Orthorhombic TiBi2S6 from first principles

This crystal was derived from TiP2S6 (Fdd2) by replacing P by Bi.

Method
GPAW relaxed the cell in PBE, with GPAW's PBE PAW data sets, plane waves to 850 eV, Gaussian smearing of 0.02 eV. That geometry also served for r2SCAN (VASP).

Computing times, on virtual CPUs of a shared server
Method | k-points | One run
PBE (GPAW) | 3×3×3 | 13 min on 8 CPUs
r2SCAN (VASP) | 3×3×3 | not given
One run is the wall time to compute the 18-atom cell from scratch, at fixed geometry with those k-points, plus any analysis of its bands, orbitals and charges, which differs between methods.

An atom moved by 2.7 Å as the cell relaxed, so its bonds may not be those that it was built with. The cell's proportions changed by 64% as it relaxed. A machine-learned potential finds that this structure, once disturbed, distorts and gains at least 15 meV per atom. Spin-orbit coupling is left out of the properties listed below, though the crystal holds Bi. The formation energy's elemental references include the S8 molecule.

Structure
The crystal is orthorhombic (Fdd2). Its primitive cell in POSCAR format:
TiBi2S6
1.0
0 8.4754 10.2724
3.6764 0 10.2724
3.6764 8.4754 0
Bi S Ti
4 12 2
Direct
0.4904 0.8368 0.0642
0.1858 0.6414 0.7596
0.6414 0.1858 0.4132
0.8368 0.4904 0.6086
0.1664 0.7263 0.5047
0.7263 0.1664 0.6027
0.5215 0.0571 0.9475
0.0571 0.5215 0.474
0.776 0.3025 0.1929
0.3025 0.776 0.7285
0.9167 0.266 0.2596
0.266 0.9167 0.5576
0.6924 0.9904 0.984
0.9904 0.6924 0.3333
0.7453 0.6473 0.0836
0.6473 0.7453 0.5237
0.8713 0.8713 0.6287
0.6213 0.6213 0.3787

Stability
At 0 K, local-orbital LDA in the program CP2K finds a vibration that is very soft or unstable.

Properties
Property | Method and value
Band gap (eV) | r2SCAN gives 1.36
Formation energy (eV/atom) | PBE gives −0.410
Volume per atom (Å³) | PBE gives 35.56
Harmonic-mean hole mass (m_e) | r2SCAN gives 0.77

Local-orbital LDA in the program CP2K disagrees on the volume per atom, giving 27.81 Å³. PBEsol in the program VASP disagrees on the volume per atom, giving 30.54 Å³. The machine-learned potential MACE-MPA-0 has no result, as it relaxes the crystal to another structure.